Hexagonal BaCuP from first principles

The starting structure is a calculated one from the Open Quantum Materials Database.

How was it computed?
VASP relaxed the cell in r2SCAN, with PBE PAW potentials (P, Cu, Ba_sv_GW), a 520 eV cutoff, Gaussian smearing of 0.1 eV. That geometry also served for the hybrid HSE06 (VASP).

Computing times, on virtual CPUs of a shared Intel Xeon server
Method | k-points | One run
r2SCAN (VASP) | 11×11×9 | 4.2 min on 1 CPU
rSCAN (VASP) | 11×11×9 | 2.4 min on 2 CPUs
HSE06 (VASP) | 6×6×5 | 3.2 min on 12 CPUs
CAM-B3LYP (VASP) | 4×4×4 | 3 min on 8 CPUs
One run is the wall time to compute the 3-atom cell from scratch, at fixed geometry with those k-points, plus any analysis of its bands, orbitals and charges, which differs between methods. Semilocal runs correct the energies, forces and stresses of CAM-B3LYP (VASP) for a coarse k-mesh, and a single run's time leaves them out.

The formation energy's elemental references include orthorhombic P. The thermal expansion is from quasi-harmonic theory to first order, for the perfect crystal. Against 74 measured crystals, r2SCAN's mean coefficient was typically 10% off, and one time in ten 30% or more. PBEsol's was no worse, at 9% and 21%. The phonons were computed in supercells, with k-meshes of their own.

Where are the atoms?
data_BaCuP
_symmetry_space_group_name_H-M 'P-6m2'
_symmetry_Int_Tables_number 187
_cell_length_a 4.176
_cell_length_b 4.176
_cell_length_c 4.611
_cell_angle_alpha 90
_cell_angle_beta 90
_cell_angle_gamma 120
loop_
_atom_site_label
_atom_site_fract_x
_atom_site_fract_y
_atom_site_fract_z
P1 0.6667 0.3333 0.5
Cu1 0.3333 0.6667 0.5
Ba1 0 0 0

What is known of its stability?
At 0 K, r2SCAN finds no imaginary vibration at the zone centre.

What does the calculation predict?
Band gap (eV): r2SCAN gives 0.17, HSE06 gives 0.61
Formation energy (eV/atom): r2SCAN gives −0.886
Volume per atom (Å³): r2SCAN gives 23.21
Mean linear thermal expansion coefficient at 300 K (10⁻⁶/K): r2SCAN gives 14.6

CAM-B3LYP typically makes a semiconductor's gap 2.5 eV too wide. The hybrid CAM-B3LYP in the program VASP disagrees on the band gap, giving 3.31 eV. VdW-DF2 in the program VASP disagrees on the volume per atom, giving 25.63 Å³.

What has been measured?
A sample of this composition has been made, with a cell that fits P63/mmc (Mewis, 1979).